Relaxed structures: GaAlAsSb

Films of GaAlAsSb were cut with (010) or (110) faces. Each has the bulk's composition, and bare surfaces. Indices refer to the conventional cell of the ordered crystal (Pmc21). The in-plane lattice was held at the bulk's, and all atoms relaxed.

The (010) surface of GaAlAsSb (Pmc21), 14.4 Å film, relaxed in HSE06 (VASP):
16
Lattice="6.8711 0 0 0 4.1752 0 0 0 24.9648" pbc="T T F"
Sb 0.752 2.088 6.187
Ga 3.161 2.088 7.082
Al 0.067 0 7.679
As 4.379 0 7.697
As 0.918 0 10.007
Al 3.401 0 10
Ga 0.155 2.088 11.15
Sb 4.372 2.088 11.278
Sb 0.937 2.088 13.687
Ga 3.591 2.088 13.815
As 4.354 0 14.957
Al 6.836 0 14.964
As 0.944 0 17.268
Al 3.502 0 17.285
Ga 6.597 2.088 17.883
Sb 4.187 2.088 18.778

The (010) surface of GaAlAsSb (Pmc21), 14.4 Å film, relaxed in PBEsol (GPAW):
16
Lattice="6.86 0 0 0 4.1759 0 0 0 24.9648" pbc="T T F"
Sb 0.735 2.088 6.21
Ga 3.133 2.088 7.119
Al 0.072 0 7.705
As 4.378 0 7.689
As 0.922 0 10.028
Al 3.405 0 9.995
Ga 0.159 2.088 11.171
Sb 4.373 2.088 11.27
Sb 0.943 2.088 13.694
Ga 3.589 2.088 13.794
As 4.352 0 14.937
Al 6.835 0 14.97
As 0.948 0 17.276
Al 3.502 0 17.26
Ga 6.563 2.088 17.846
Sb 4.165 2.088 18.755

The (010) surface of GaAlAsSb (Pmc21), 14.4 Å film, relaxed in r2SCAN (VASP):
16
Lattice="6.8741 0 0 0 4.1785 0 0 0 24.9648" pbc="T T F"
Sb 0.757 2.089 6.2
Ga 3.164 2.089 7.092
Al 0.058 0 7.69
As 4.379 0 7.698
As 0.919 0 10.013
Al 3.399 0 10.001
Ga 0.157 2.089 11.153
Sb 4.379 2.089 11.278
Sb 0.942 2.089 13.687
Ga 3.594 2.089 13.812
As 4.356 0 14.952
Al 6.836 0 14.964
As 0.942 0 17.267
Al 3.495 0 17.275
Ga 6.601 2.089 17.873
Sb 4.194 2.089 18.764

The (110) surface of GaAlAsSb (Pmc21), 14.4 Å film, relaxed in HSE06 (VASP):
32
Lattice="6.8711 0 0 0 8.3433 0 0 0 25.1268" pbc="T T F"
Sb 4.197 2.095 6.155
As 4.217 6.28 6.416
Ga 6.572 2.239 7.107
Al 6.467 6.175 7.128
Al 3.478 4.245 7.586
Sb 0.975 0.002 7.679
Ga 3.698 8.325 7.728
As 0.935 4.247 7.799
Sb 4.333 4.187 10.11
As 4.355 0.006 10.151
Ga 0.118 4.291 10.192
Al 6.834 8.269 10.177
Al 3.406 6.372 11.27
Ga 3.586 2.012 11.403
Sb 0.927 2.072 11.389
As 0.925 6.332 11.353
Sb 4.362 6.31 13.738
Ga 0.15 6.371 13.724
As 4.361 2.051 13.774
Al 6.842 2.011 13.857
Al 3.399 0.113 14.95
Ga 3.553 4.092 14.935
As 0.92 0.033 14.976
Sb 0.898 4.195 15.017
As 4.37 4.135 17.328
Sb 4.41 0.037 17.448
Ga 0.262 0.058 17.399
Al 0.043 4.137 17.54
Al 3.031 2.207 17.999
Ga 3.137 6.144 18.02
As 0.782 2.103 18.711
Sb 0.761 6.288 18.971

The (110) surface of GaAlAsSb (Pmc21), 14.4 Å film, relaxed in PBEsol (GPAW):
32
Lattice="6.86 0 0 0 8.3258 0 0 0 25.1268" pbc="T T F"
Sb 4.181 2.082 6.161
As 4.19 6.266 6.407
Ga 6.542 2.224 7.139
Al 6.436 6.161 7.174
Al 3.483 4.227 7.602
Sb 0.982 0.002 7.667
Ga 3.696 8.311 7.74
As 0.941 4.232 7.809
Sb 4.335 4.173 10.118
As 4.355 0.006 10.156
Ga 0.121 4.269 10.197
Al 6.834 8.253 10.163
Al 3.404 6.353 11.272
Ga 3.578 2.011 11.407
Sb 0.931 2.062 11.392
As 0.926 6.316 11.351
Sb 4.361 6.303 13.734
Ga 0.148 6.354 13.72
As 4.356 2.049 13.776
Al 6.834 2.012 13.855
Ga 3.551 4.096 14.93
As 0.925 0.034 14.971
Al 3.404 0.112 14.964
Sb 0.905 4.192 15.008
As 4.371 4.133 17.318
Ga 0.266 0.054 17.387
Sb 4.412 0.037 17.459
Al 0.053 4.138 17.525
Al 3.006 2.204 17.953
Ga 3.112 6.141 17.988
As 0.76 2.099 18.719
Sb 0.752 6.283 18.965

The (110) surface of GaAlAsSb (Pmc21), 14.4 Å film, relaxed in r2SCAN (VASP):
32
Lattice="6.8741 0 0 0 8.3376 0 0 0 25.1268" pbc="T T F"
Sb 4.207 2.091 6.154
As 4.221 6.275 6.435
Ga 6.581 2.24 7.098
Al 6.478 6.172 7.118
Al 3.472 4.238 7.591
Sb 0.98 0.009 7.667
Ga 3.697 8.323 7.731
As 0.934 4.244 7.795
Sb 4.335 4.177 10.116
As 4.357 0.007 10.154
Ga 0.112 4.286 10.19
Al 6.834 8.265 10.173
As 0.923 6.328 11.346
Al 3.402 6.368 11.268
Ga 3.584 2.007 11.411
Sb 0.929 2.073 11.389
Sb 4.366 6.304 13.738
Ga 0.147 6.37 13.716
As 4.36 2.049 13.781
Al 6.839 2.009 13.858
Ga 3.549 4.09 14.936
As 0.92 0.033 14.972
Al 3.397 0.112 14.954
Sb 0.898 4.2 15.011
As 4.371 4.133 17.331
Ga 0.26 0.054 17.395
Sb 4.417 0.03 17.459
Al 0.035 4.138 17.536
Al 3.041 2.205 18.008
Ga 3.144 6.137 18.029
As 0.784 2.102 18.692
Sb 0.77 6.286 18.973
